In2NiCu (P4/mmm)

In2NiCu was derived from Mg2NiCu (Pmmm) by replacing Mg by In.

r2SCAN: meta-GGA DFT (our DFT code), gave the structure
PBEsol: plane-wave DFT (our DFT code), relaxed for itself

Computing times, on virtual CPUs of a shared AMD EPYC server
Method | k-points | One run
r2SCAN (our DFT code) | 12×12×6 | 42 s on 1 CPU
PBEsol (our DFT code) | 12×12×6 | 34 s on 1 CPU
rMS-RPBEl (VASP) | 12×12×6 | not given
r2SCAN+rVV10 (our DFT code) | 12×12×6 | 23 s on 1 CPU
HSE06 (our DFT code) | 10×10×5 | 41 s on 4 CPUs
HSEsol (our DFT code) | 10×10×5 | 33 s on 4 CPUs
One run is the wall time to compute the 4-atom cell from scratch, at fixed geometry with those k-points, plus any analysis of its bands, orbitals and charges, which differs between methods.

The properties listed below are for a state with no moment on Ni. The plasma energy is the unscreened one, from the bands' slopes on the Fermi surface, which was sampled on a fine grid of its own, and not on the k-mesh. It is not the plasmon's energy, which is shifted by transitions between bands. Among metals that have been measured, Drude fits to optical data mostly come within 10% of such values for simple and noble metals. They are up to about 40% lower for transition metals and their compounds, and lower still for strongly correlated ones. The mean over directions is a root mean square. The product ρλ of resistivity and mean free path follows from the Fermi surface alone, which was sampled on a fine grid of its own, and not on the k-mesh. It assumes one mean free path λ for all electrons, and gives neither ρ nor λ by itself. The smaller it is, the less resistivity a thin film's or wire's surfaces add. As a guide to real films it is rough: among metals that have been measured, fits to resistivity against thickness match it for some, and are larger for most, at times tenfold. The mean over directions is a harmonic one.

The crystal is tetragonal (P4/mmm). Its primitive cell in extended XYZ format, in Å:
4
Lattice="3.1796 0 0 0 3.1796 0 0 0 6.2567" pbc="T T T"
In 0 0 1.51
In 0 0 4.747
Ni 1.59 1.59 0
Cu 1.59 1.59 3.128

Formation energy (eV/atom): r2SCAN gives −0.009, PBEsol gives −0.012
Volume per atom (Å³): r2SCAN gives 15.81, PBEsol gives 15.59
Drude plasma energy (mean over directions), in eV: r2SCAN gives 6.81, PBEsol gives 6.73
Resistivity times mean free path, ρλ (mean over directions), in 10⁻¹⁶ Ω m²: r2SCAN gives 11.30, PBEsol gives 11.11

It has no band gap in r2SCAN. It has none in HSE06 or HSEsol either. LDA in the program GPAW has no result, as it didn't converge within the allowed steps.

At 0 K, PBEsol finds an imaginary vibration in a supercell of 128 atoms, which may only come from too few k-points, though PBEsol in the program VASP finds no imaginary vibration at the zone centre.